Trigonal RuGaCl6 from first principles

This crystal was built from RuGaF6 (R-3) by replacing F by Cl.

Method
Our DFT code relaxed the cell in r2SCAN, with our DFT code's soft PAW datasets, plane waves to 500 eV, Gaussian smearing of 0.1 eV. A copy was also relaxed with the hybrid HSE06 (our DFT code), PBEsol (our DFT code) and the machine-learned potential SevenNet-l3i5.

Computing times, on virtual CPUs of a shared AMD EPYC server
Method | k-points | One run
r2SCAN (our DFT code) | 7×7×7 | 91 s on 1 CPU
PBEsol (our DFT code) | 7×7×7 | 53 s on 1 CPU
r2SCAN-L (VASP) | 7×7×7 | not given
r2SCAN+D3(BJ) (our DFT code) | 7×7×7 | 59 s on 1 CPU
HSE03 (VASP) | 4×4×4 | not given
HSE06 (our DFT code) | 7×7×7 | 64 s on 12 CPUs
SevenNet-l3i5 | n/a | under 1 s on 1 CPU
PBEsol+DMFT (w2dynamics) | 6×6×6 | not given
One run is the wall time to compute the 8-atom cell from scratch, at fixed geometry with those k-points, plus any analysis of its bands, orbitals and charges, which differs between methods. DMFT's k-points and times are for primitive cells, which can have fewer atoms, and one run covers its bands and all the iterations of its loop.

The density of states is a broadened average over interpolated bands, and can be 20% or more from the value at the Fermi level itself. Bulk RuGaCl6 was computed with parallel spins. At its relaxed geometry under PBEsol, the lower of two antiparallel starts ends within 15 meV per magnetic atom, so the true order is left open.

Structure
Trigonal, R-3 (No. 148, hexagonal axes), with a = 5.992 Å, c = 16.094 Å
Cl 18f (0.0106, 0.3373, 0.0831)
Ga 3a (0, 0, 0)
Ru 3b (0, 0, 1/2)

Properties
Property | r2SCAN | HSE06 | PBEsol | SevenNet-l3i5
Band gap (eV) | 0.26 | 1.64 | 0.00 | n/a
Formation energy (eV/atom) | −0.919 | −0.833 | −0.771 | −0.684
Spin moment per atom (μB) | 0.12 | 0.12 | 0.12 | n/a
Volume per atom (Å³) | 20.85 | 21.00 | 20.16 | 21.62
Bulk modulus (GPa) | 45 | 43 | 43 | 38
Density of states at E_F (states/eV per atom) | n/a | n/a | 0.55 | n/a
Shear modulus (GPa) | 30 | 29 | 29 | 24
Debye temperature from elasticity (K) | 336 | 328 | 326 | 301
Highest phonon at Γ (cm⁻¹) | n/a | n/a | 331 | 272

The r2SCAN gap is so narrow that the bands may be crossed or inverted. LDA in the program GPAW disagrees on the density of states at E_F, giving 0.76 states/eV per atom. Dynamical mean-field theory (PBEsol+DMFT in w2dynamics; U = 4.8 eV and J = 0.62 eV on Ru d; a static U of 4 eV on Cl p) describes the paramagnet at 600 K. Such results depend on U and J, and a gap is typically 0.6 eV off. The paramagnet is an insulator, whose states are 73% Ru d just below the gap and 79% just above. It has a gap of about 0.3 eV and unscreened d moments of up to 0.9 μB.

Stability
At 0 K, PBEsol finds no imaginary vibration at the zone centre.